Relaxed structures: Nb7Cu

Shear strain was applied to Nb7Cu between [001] and [100]. The strain is the decrease of the right angle between them, in hundredths of a radian. Indices refer to the conventional cell of the ordered crystal (I4/mmm). On the cubic axes of the simpler crystal in which Nb and Cu aren't told apart, [001] is of the type <100> and [100] is of the type <110>. Only the atoms relaxed in the strained cells.

Nb7Cu (I4/mmm), +1.8% shear strain between [001] and [100], relaxed in r2SCAN (VASP):
{"group": "C2/m", "cell": {"a": 13.826, "b": 4.598, "c": 4.598, "beta": 108.39}, "sites": [["Cu", "2d", 0, 0.5, 0.5], ["Nb", "2a", 0, 0, 0], ["Nb", "4i", 0.1238, 0.5, 0.1221], ["Nb", "4i", 0.1239, 0, 0.6233], ["Nb", "4i", 0.246, 0, 0.2464]]}

Nb7Cu (I4/mmm), +1.8% shear strain between [001] and [100], relaxed in PBEsol (VASP):
{"group": "C2/m", "cell": {"a": 13.68, "b": 4.561, "c": 4.562, "beta": 108.44}, "sites": [["Cu", "2d", 0, 0.5, 0.5], ["Nb", "2a", 0, 0, 0], ["Nb", "4i", 0.1239, 0.5, 0.1223], ["Nb", "4i", 0.1239, 0, 0.6233], ["Nb", "4i", 0.2466, 0, 0.2469]]}

Nb7Cu (I4/mmm), +3.6% shear strain between [001] and [100], relaxed in r2SCAN (VASP):
{"group": "C2/m", "cell": {"a": 13.749, "b": 4.598, "c": 4.598, "beta": 107.46}, "sites": [["Cu", "2d", 0, 0.5, 0.5], ["Nb", "2a", 0, 0, 0], ["Nb", "4i", 0.1238, 0.5, 0.1202], ["Nb", "4i", 0.1239, 0, 0.6225], ["Nb", "4i", 0.246, 0, 0.2467]]}

Nb7Cu (I4/mmm), +3.6% shear strain between [001] and [100], relaxed in PBEsol (VASP):
{"group": "C2/m", "cell": {"a": 13.603, "b": 4.561, "c": 4.562, "beta": 107.52}, "sites": [["Cu", "2d", 0, 0.5, 0.5], ["Nb", "2a", 0, 0, 0], ["Nb", "4i", 0.1239, 0.5, 0.1203], ["Nb", "4i", 0.1239, 0, 0.6223], ["Nb", "4i", 0.2466, 0, 0.2472]]}

Nb7Cu (I4/mmm), +5.4% shear strain between [001] and [100], relaxed in r2SCAN (VASP):
{"group": "C2/m", "cell": {"a": 13.673, "b": 4.598, "c": 4.599, "beta": 106.53}, "sites": [["Cu", "2d", 0, 0.5, 0.5], ["Nb", "2a", 0, 0, 0], ["Nb", "4i", 0.1237, 0.5, 0.1183], ["Nb", "4i", 0.1239, 0, 0.6214], ["Nb", "4i", 0.2459, 0, 0.2469]]}

Nb7Cu (I4/mmm), +5.4% shear strain between [001] and [100], relaxed in PBEsol (VASP):
{"group": "C2/m", "cell": {"a": 13.528, "b": 4.561, "c": 4.563, "beta": 106.59}, "sites": [["Cu", "2d", 0, 0.5, 0.5], ["Nb", "2a", 0, 0, 0], ["Nb", "4i", 0.1238, 0.5, 0.1179], ["Nb", "4i", 0.1239, 0, 0.6209], ["Nb", "4i", 0.2465, 0, 0.2475]]}
